Relaxed structures: Al6P5Sb

In Al6P5Sb, one Sb atom in 4 was replaced by S or Ge. All runs used one cell of 48 atoms, in which the atoms and the lattice relaxed.

S substituting for Sb in Al6P5Sb (C2), 1 in 4, relaxed in r2SCAN:
{"group": "C2", "cell": {"a": 15.739, "b": 11.089, "c": 12.415, "beta": 108.48}, "sites": [["Al", "4c", 0.0432, 0.0884, 0.6692], ["Al", "4c", 0.0442, 0.3419, 0.1802], ["Al", "4c", 0.0454, 0.5949, 0.6791], ["Al", "4c", 0.0465, 0.8467, 0.1789], ["Al", "4c", 0.1276, 0.8323, 0.5016], ["Al", "4c", 0.1333, 0.5732, 0.0028], ["Al", "4c", 0.1339, 0.0734, 0.9988], ["Al", "4c", 0.1361, 0.3245, 0.5014], ["Al", "4c", 0.207, 0.3285, 0.8306], ["Al", "4c", 0.2077, 0.5837, 0.3344], ["Al", "4c", 0.2098, 0.8312, 0.8321], ["Al", "4c", 0.2108, 0.0835, 0.3327], ["P", "4c", 0.0845, 0.7128, 0.3356], ["P", "4c", 0.0852, 0.9572, 0.8272], ["P", "4c", 0.0858, 0.2036, 0.3364], ["P", "4c", 0.0863, 0.4576, 0.8332], ["P", "4c", 0.1674, 0.712, 0.6667], ["P", "4c", 0.1682, 0.2038, 0.6658], ["P", "4c", 0.1691, 0.4574, 0.1722], ["P", "4c", 0.1727, 0.9581, 0.1696], ["P", "4c", 0.2466, 0.96, 0.4992], ["P", "4c", 0.2497, 0.7079, 0.0005], ["S", "2b", 0, 0.9592, 0.5], ["Sb", "2a", 0, 0.2072, 0], ["Sb", "2a", 0, 0.7104, 0], ["Sb", "2b", 0, 0.4583, 0.5]]}

S substituting for Sb in Al6P5Sb (C2), 1 in 4, relaxed in PBEsol:
{"group": "C2", "cell": {"a": 15.712, "b": 11.064, "c": 12.391, "beta": 108.49}, "sites": [["Al", "4c", 0.0431, 0.0884, 0.6688], ["Al", "4c", 0.0441, 0.3419, 0.1806], ["Al", "4c", 0.0454, 0.5951, 0.6795], ["Al", "4c", 0.0466, 0.8473, 0.179], ["Al", "4c", 0.1273, 0.8327, 0.5014], ["Al", "4c", 0.1334, 0.5729, 0.0029], ["Al", "4c", 0.134, 0.0731, 0.9984], ["Al", "4c", 0.1365, 0.3246, 0.5013], ["Al", "4c", 0.2068, 0.3279, 0.8303], ["Al", "4c", 0.2074, 0.5837, 0.3345], ["Al", "4c", 0.21, 0.831, 0.8322], ["Al", "4c", 0.211, 0.0836, 0.3324], ["P", "4c", 0.0845, 0.713, 0.3354], ["P", "4c", 0.0853, 0.9569, 0.8269], ["P", "4c", 0.086, 0.2033, 0.3364], ["P", "4c", 0.0865, 0.4574, 0.8332], ["P", "4c", 0.1673, 0.7121, 0.6666], ["P", "4c", 0.1683, 0.2036, 0.6655], ["P", "4c", 0.1691, 0.4572, 0.1724], ["P", "4c", 0.1731, 0.9581, 0.1693], ["P", "4c", 0.2465, 0.9604, 0.499], ["P", "4c", 0.2496, 0.708, 0.0006], ["S", "2b", 0, 0.9593, 0.5], ["Sb", "2a", 0, 0.2071, 0], ["Sb", "2a", 0, 0.7105, 0], ["Sb", "2b", 0, 0.4583, 0.5]]}

Ge substituting for Sb in Al6P5Sb (C2), 1 in 4, relaxed in r2SCAN:
{"group": "C2", "cell": {"a": 15.629, "b": 11.218, "c": 12.465, "beta": 108.19}, "sites": [["Al", "4c", 0.0428, 0.0864, 0.667], ["Al", "4c", 0.0454, 0.8447, 0.1807], ["Al", "4c", 0.0454, 0.5951, 0.6788], ["Al", "4c", 0.0457, 0.3432, 0.1807], ["Al", "4c", 0.1243, 0.8306, 0.5019], ["Al", "4c", 0.1337, 0.0715, 0.0007], ["Al", "4c", 0.1338, 0.5719, 0.0023], ["Al", "4c", 0.1356, 0.3227, 0.5018], ["Al", "4c", 0.208, 0.8305, 0.8308], ["Al", "4c", 0.2085, 0.3296, 0.8307], ["Al", "4c", 0.2092, 0.5819, 0.3338], ["Al", "4c", 0.2094, 0.0819, 0.3334], ["Ge", "2b", 0, 0.9623, 0.5], ["P", "4c", 0.0859, 0.2074, 0.3343], ["P", "4c", 0.0862, 0.9598, 0.8311], ["P", "4c", 0.0864, 0.7099, 0.3352], ["P", "4c", 0.0865, 0.4586, 0.8333], ["P", "4c", 0.1695, 0.2072, 0.6688], ["P", "4c", 0.1696, 0.7095, 0.6678], ["P", "4c", 0.1706, 0.4583, 0.1706], ["P", "4c", 0.1709, 0.9586, 0.17], ["P", "4c", 0.2476, 0.9589, 0.4998], ["P", "4c", 0.25, 0.7095, 0], ["Sb", "2a", 0, 0.2109, 0], ["Sb", "2a", 0, 0.7119, 0], ["Sb", "2b", 0, 0.4596, 0.5]]}

Ge substituting for Sb in Al6P5Sb (C2), 1 in 4, relaxed in PBEsol:
{"group": "C2", "cell": {"a": 15.584, "b": 11.203, "c": 12.441, "beta": 108.16}, "sites": [["Al", "4c", 0.0428, 0.0867, 0.6672], ["Al", "4c", 0.0454, 0.845, 0.1811], ["Al", "4c", 0.0455, 0.5954, 0.679], ["Al", "4c", 0.0457, 0.3436, 0.1809], ["Al", "4c", 0.1243, 0.8304, 0.5018], ["Al", "4c", 0.1339, 0.0713, 0.0007], ["Al", "4c", 0.1339, 0.5719, 0.0022], ["Al", "4c", 0.1357, 0.3225, 0.5017], ["Al", "4c", 0.2081, 0.8301, 0.8307], ["Al", "4c", 0.2086, 0.3294, 0.8308], ["Al", "4c", 0.2093, 0.5815, 0.3338], ["Al", "4c", 0.2093, 0.0815, 0.3334], ["Ge", "2b", 0, 0.9624, 0.5], ["P", "4c", 0.0858, 0.2073, 0.3341], ["P", "4c", 0.0864, 0.9599, 0.8309], ["P", "4c", 0.0867, 0.4586, 0.8332], ["P", "4c", 0.0867, 0.7097, 0.3353], ["P", "4c", 0.1695, 0.2072, 0.6687], ["P", "4c", 0.1698, 0.7095, 0.6675], ["P", "4c", 0.1708, 0.4584, 0.1706], ["P", "4c", 0.1709, 0.9587, 0.17], ["P", "4c", 0.2475, 0.9588, 0.4998], ["P", "4c", 0.25, 0.7098, 0.9999], ["Sb", "2a", 0, 0.2112, 0], ["Sb", "2a", 0, 0.7123, 0], ["Sb", "2b", 0, 0.4597, 0.5]]}
